Trigonal Mg8ZnCdO10 from first principles

This crystal was modelled from Mg4ZnO5 (R-3m; itself made from MgO by substitution) by replacing 50% of the Zn by Cd in an ordered pattern. Its cell repeats the parent's along one axis only, so it is a superlattice, whose gap and energy can be far from those of a well-mixed alloy.

How was it computed?
The geometry is from PBE (VASP, 520 eV cutoff) under symmetry constraints. Single-point runs followed with the hybrid HSE06 (VASP). Values from the machine-learned potential SevenNet-l3i5 follow a separate relaxation.

Computing times, on virtual CPUs of a shared server
Method | k-points | One run
PBE (VASP) | 4×4×4 | 3.3 min on 1 CPU
rSCAN (VASP) | 4×4×4 | 23 min on 2 CPUs
HSE06 (VASP) | 2×2×2 | 10 min on 2 CPUs
SevenNet-l3i5 | n/a | 2.4 s on 1 CPU
One run is the wall time to compute the 20-atom cell from scratch, at fixed geometry with those k-points, plus any analysis of its bands, orbitals and charges, which differs between methods.

Where are the atoms?
The crystal is trigonal, R-3m (No. 166, hexagonal axes), with a = 3.044 Å, c = 75.055 Å. Its sites are O 6c (0, 0, 0.3503), 6c (0, 0, 0.1459), 6c (0, 0, 0.4474), 6c (0, 0, 0.0491), 6c (0, 0, 0.2517); Mg 6c (0, 0, 0.3005), 6c (0, 0, 0.2029), 6c (0, 0, 0.3987), 6c (0, 0, 0.0979); Cd 3b (0, 0, 1/2); Zn 3a (0, 0, 0). Mg has 6 O at 2.11 to 2.14 Å; Zn has 6 O at 2.17 Å; Cd has 6 O at 2.35 Å.

What is known of its stability?
At 0 K, SevenNet-l3i5 finds no imaginary vibration in a supercell of 80 atoms.

What does the calculation predict?
Property | Method and value
Band gap (eV) | PBE gives 2.23, HSE06 gives 3.97
Formation energy (eV/atom) | PBE gives −2.392, SevenNet-l3i5 gives −2.376
Volume per atom (Å³) | PBE gives 10.04, SevenNet-l3i5 gives 10.07
Bulk modulus (GPa) | SevenNet-l3i5 gives 146
Harmonic-mean electron mass (m_e) | PBE gives 0.613
Harmonic-mean hole mass (m_e) | PBE gives 1.51

In PBE the gap is direct in this ordered cell; the valence edge is mainly O p; the conduction edge is mainly O p, Cd s and O s.